Relaxed structures: Ca4N2ClI

A uniaxial stress strained Ca4N2ClI along [11-20]. Positive strain is tensile. Indices refer to the conventional cell of the ordered crystal (P-6m2). The atoms and the rest of the lattice relaxed, so that the only stress is the imposed one.

Ca4N2ClI (P-6m2), relaxed in LDA (SIESTA):
{"group": "P-6m2", "cell": {"a": 3.643, "c": 13.604}, "sites": [["Ca", "2g", 0, 0, 0.1766], ["Ca", "2i", "2/3", "1/3", 0.3526], ["Cl", "1b", 0, 0, 0.5], ["I", "1e", "2/3", "1/3", 0], ["N", "2h", "1/3", "2/3", 0.2647]]}

Ca4N2ClI (P-6m2), -1% uniaxial strain along [11-20], relaxed in HSE06 (our DFT code):
{"group": "Amm2", "cell": {"a": 13.948, "b": 3.688, "c": 6.469}, "sites": [["Ca", "4c", 0.1773, 0, 0.6674], ["Ca", "4c", 0.3505, 0, 0.9994], ["Cl", "2b", 0.5, 0, 0.6669], ["I", "2a", 0, 0, 0.9991], ["N", "4c", 0.264, 0, 0.3335]]}

Ca4N2ClI (P-6m2), -1% uniaxial strain along [11-20], relaxed in PBEsol (our DFT code):
{"group": "Amm2", "cell": {"a": 13.782, "b": 3.65, "c": 6.402}, "sites": [["Ca", "4c", 0.1764, 0, 0.6672], ["Ca", "4c", 0.3516, 0, 0.9996], ["Cl", "2b", 0.5, 0, 0.6675], ["I", "2a", 0, 0, 0.9987], ["N", "4c", 0.2642, 0, 0.3335]]}

Ca4N2ClI (P-6m2), -1% uniaxial strain along [11-20], relaxed in r2SCAN (our DFT code):
{"group": "Amm2", "cell": {"a": 13.888, "b": 3.69, "c": 6.473}, "sites": [["Ca", "4c", 0.1771, 0, 0.6673], ["Ca", "4c", 0.3513, 0, 0.9995], ["Cl", "2b", 0.5, 0, 0.6672], ["I", "2a", 0, 0, 0.999], ["N", "4c", 0.2644, 0, 0.3335]]}

Ca4N2ClI (P-6m2), -2% uniaxial strain along [11-20], relaxed in HSE06 (our DFT code):
{"group": "Amm2", "cell": {"a": 13.971, "b": 3.65, "c": 6.486}, "sites": [["Ca", "4c", 0.1773, 0, 0.6681], ["Ca", "4c", 0.3506, 0, 0.9989], ["Cl", "2b", 0.5, 0, 0.6673], ["I", "2a", 0, 0, 0.9981], ["N", "4c", 0.264, 0, 0.3336]]}

Ca4N2ClI (P-6m2), -2% uniaxial strain along [11-20], relaxed in PBEsol (our DFT code):
{"group": "Amm2", "cell": {"a": 13.807, "b": 3.613, "c": 6.419}, "sites": [["Ca", "4c", 0.1764, 0, 0.6676], ["Ca", "4c", 0.3516, 0, 0.9993], ["Cl", "2b", 0.5, 0, 0.6683], ["I", "2a", 0, 0, 0.9973], ["N", "4c", 0.2641, 0, 0.3336]]}

Ca4N2ClI (P-6m2), -2% uniaxial strain along [11-20], relaxed in r2SCAN (our DFT code):
{"group": "Amm2", "cell": {"a": 13.912, "b": 3.653, "c": 6.49}, "sites": [["Ca", "4c", 0.1771, 0, 0.6679], ["Ca", "4c", 0.3514, 0, 0.999], ["Cl", "2b", 0.5, 0, 0.6678], ["I", "2a", 0, 0, 0.9979], ["N", "4c", 0.2643, 0, 0.3336]]}

Ca4N2ClI (P-6m2), -3% uniaxial strain along [11-20], relaxed in HSE06 (our DFT code):
{"group": "Amm2", "cell": {"a": 13.994, "b": 3.613, "c": 6.504}, "sites": [["Ca", "4c", 0.1772, 0, 0.6688], ["Ca", "4c", 0.3506, 0, 0.9984], ["Cl", "2b", 0.5, 0, 0.6678], ["I", "2a", 0, 0, 0.997], ["N", "4c", 0.264, 0, 0.3337]]}

Ca4N2ClI (P-6m2), -3% uniaxial strain along [11-20], relaxed in PBEsol (our DFT code):
{"group": "Amm2", "cell": {"a": 13.833, "b": 3.576, "c": 6.435}, "sites": [["Ca", "4c", 0.1763, 0, 0.6681], ["Ca", "4c", 0.3517, 0, 0.999], ["Cl", "2b", 0.5, 0, 0.6693], ["I", "2a", 0, 0, 0.9959], ["N", "4c", 0.2641, 0, 0.3337]]}

Ca4N2ClI (P-6m2), -3% uniaxial strain along [11-20], relaxed in r2SCAN (our DFT code):
{"group": "Amm2", "cell": {"a": 13.937, "b": 3.615, "c": 6.507}, "sites": [["Ca", "4c", 0.177, 0, 0.6685], ["Ca", "4c", 0.3514, 0, 0.9986], ["Cl", "2b", 0.5, 0, 0.6685], ["I", "2a", 0, 0, 0.9967], ["N", "4c", 0.2643, 0, 0.3337]]}

Ca4N2ClI (P-6m2), -3% uniaxial strain along [11-20], relaxed in LDA (SIESTA):
{"group": "Amm2", "cell": {"a": 13.687, "b": 3.534, "c": 6.359}, "sites": [["Ca", "4c", 0.1764, 0, 0.6675], ["Ca", "4c", 0.3527, 0, 0.9995], ["Cl", "2b", 0.5, 0, 0.6705], ["I", "2a", 0, 0, 0.9949], ["N", "4c", 0.2646, 0, 0.3337]]}

Ca4N2ClI (P-6m2), -3% uniaxial strain along [11-20], other dimensions held, relaxed in HSE06 (our DFT code):
{"group": "Amm2", "cell": {"a": 13.926, "b": 3.613, "c": 6.452}, "sites": [["Ca", "4c", 0.177, 0, 0.668], ["Ca", "4c", 0.3509, 0, 0.999], ["Cl", "2b", 0.5, 0, 0.6681], ["I", "2a", 0, 0, 0.9972], ["N", "4c", 0.2641, 0, 0.3336]]}

Ca4N2ClI (P-6m2), -3% uniaxial strain along [11-20], other dimensions held, relaxed in PBEsol (our DFT code):
{"group": "Amm2", "cell": {"a": 13.758, "b": 3.576, "c": 6.385}, "sites": [["Ca", "4c", 0.176, 0, 0.6675], ["Ca", "4c", 0.352, 0, 0.9994], ["Cl", "2b", 0.5, 0, 0.6693], ["I", "2a", 0, 0, 0.9964], ["N", "4c", 0.2641, 0, 0.3336]]}

Ca4N2ClI (P-6m2), -3% uniaxial strain along [11-20], other dimensions held, relaxed in r2SCAN (our DFT code):
{"group": "Amm2", "cell": {"a": 13.865, "b": 3.615, "c": 6.456}, "sites": [["Ca", "4c", 0.1767, 0, 0.6678], ["Ca", "4c", 0.3517, 0, 0.9991], ["Cl", "2b", 0.5, 0, 0.6686], ["I", "2a", 0, 0, 0.997], ["N", "4c", 0.2643, 0, 0.3336]]}
